Relaxed structures: PtNiSi2

The amount of Pd in strained PtNiSi2 was varied, by putting it in place of one Ni atom in cells of 32 and 16 atoms. In each cell the atoms and the lattice normal to the strained plane relaxed.

PtNiSi2 (Pmn21), under -3.6% of biaxial strain in the (010) plane (on the ordered crystal's own axes), relaxed in PBE (VASP):
{"group": "Pmn2_1", "cell": {"a": 3.395, "b": 5.623, "c": 5.627}, "sites": [["Ni", "2a", 0, 0.2517, 0.6934], ["Pt", "2a", 0, 0.7585, 0.8187], ["Si", "2a", 0, 0.4252, 0.0746], ["Si", "2a", 0, 0.9216, 0.4133]]}

Pd substituting for Ni in PtNiSi2 (Pmn21), under -3.6% of biaxial strain in the (010) plane (on the ordered crystal's own axes), 12.5% Pd, relaxed in PBE (VASP):
32
Lattice="-5.6234 0 5.6725 -5.6303 0 -5.6795 -0.0035 -6.7895 -5.676" pbc="T T T"
Ni -6.715 -5.082 -7.121
Pt -4.613 -3.384 -7.064
Si -7.963 -3.393 -6.122
Si -5.206 -5.025 -5.283
Si -5.118 -1.695 -5.239
Pt -7.447 -5.091 -4.306
Pt -1.746 -5.061 -4.299
Ni -9.528 -3.38 -4.263
Ni -3.901 -3.409 -4.259
Pt -7.373 -1.729 -4.303
Si -6.031 -3.424 -3.274
Si -6.028 0 -3.277
Si -8.86 -5.092 -2.403
Si -3.196 -5.075 -2.396
Si -8.823 -1.715 -2.4
Si -3.234 -1.698 -2.399
Ni -6.713 -5.081 -1.417
Pt -4.61 -3.406 -1.388
Ni -6.712 -1.707 -1.445
Ni -1.086 -1.708 -1.413
Pt -4.615 0 -1.376
Si -7.938 0 -0.458
Si -2.297 0 -0.47
Si -7.96 -3.397 -0.446
Si -5.115 -5.094 0.437
Si -5.203 -1.764 0.393
Pt -7.443 -1.698 1.37
Ni -9.519 0 1.41
Pd -3.932 0 1.438
Si -6.027 -3.365 2.402
Si -6.18 0 2.523
Pt -4.594 0 4.298

Pd substituting for Ni in PtNiSi2 (Pmn21), under -3.6% of biaxial strain in the (010) plane (on the ordered crystal's own axes), 25% Pd, relaxed in PBE (VASP):
16
Lattice="0.0089 3.3948 5.7202 -0.0089 3.3948 -5.7202 -5.6269 -3.3948 -0.009" pbc="T T T"
Pt -1.767 1.679 -4.336
Si -0.4 3.395 -3.292
Si -3.202 1.665 -2.411
Pt -4.621 0 -1.383
Ni -1.085 1.712 -1.441
Ni -1.085 5.078 -1.441
Si -2.298 0 -0.487
Si -2.325 3.395 -0.44
Si -5.173 -1.776 0.384
Si -5.173 1.776 0.384
Pd -3.931 0 1.436
Pt -1.759 1.715 1.384
Ni -3.881 3.395 1.428
Si -0.531 3.395 2.539
Si -3.193 1.73 3.309
Pt -4.589 0 4.293
